Relaxed structures: Ba3Mg4La

In Ba3Mg4La, every Ba atom was replaced by Sr or Eu. Each began in the structure of Ba3Mg4La, and the atoms and the lattice relaxed within its symmetry.

Ba3Mg4La (P4/mmm), relaxed in r2SCAN (VASP):
{"group": "P4/mmm", "cell": {"a": 4.231, "c": 17.338}, "sites": [["Ba", "1a", 0, 0, 0], ["Ba", "2g", 0, 0, 0.2641], ["La", "1b", 0, 0, 0.5], ["Mg", "2h", 0.5, 0.5, 0.1306], ["Mg", "2h", 0.5, 0.5, 0.4]]}

Ba3Mg4La (P4/mmm), relaxed in PBEsol (VASP):
{"group": "P4/mmm", "cell": {"a": 4.132, "c": 17.096}, "sites": [["Ba", "1a", 0, 0, 0], ["Ba", "2g", 0, 0, 0.2632], ["La", "1b", 0, 0, 0.5], ["Mg", "2h", 0.5, 0.5, 0.1311], ["Mg", "2h", 0.5, 0.5, 0.3969]]}

Sr3Mg4La (P4/mmm), relaxed in PBEsol (VASP):
{"group": "P4/mmm", "cell": {"a": 4.062, "c": 16.339}, "sites": [["La", "1b", 0, 0, 0.5], ["Mg", "2h", 0.5, 0.5, 0.1286], ["Mg", "2h", 0.5, 0.5, 0.3888], ["Sr", "1a", 0, 0, 0], ["Sr", "2g", 0, 0, 0.2578]]}

Sr3Mg4La (P4/mmm), held on the lattice of Ba3Mg4La, relaxed in r2SCAN (VASP):
{"group": "P4/mmm", "cell": {"a": 4.232, "c": 17.336}, "sites": [["La", "1b", 0, 0, 0.5], ["Mg", "2h", 0.5, 0.5, 0.1293], ["Mg", "2h", 0.5, 0.5, 0.3915], ["Sr", "1a", 0, 0, 0], ["Sr", "2g", 0, 0, 0.2594]]}

Sr3Mg4La (P4/mmm), held on the lattice of Ba3Mg4La, relaxed in PBEsol (VASP):
{"group": "P4/mmm", "cell": {"a": 4.132, "c": 17.099}, "sites": [["La", "1b", 0, 0, 0.5], ["Mg", "2h", 0.5, 0.5, 0.1303], ["Mg", "2h", 0.5, 0.5, 0.3912], ["Sr", "1a", 0, 0, 0], ["Sr", "2g", 0, 0, 0.2599]]}
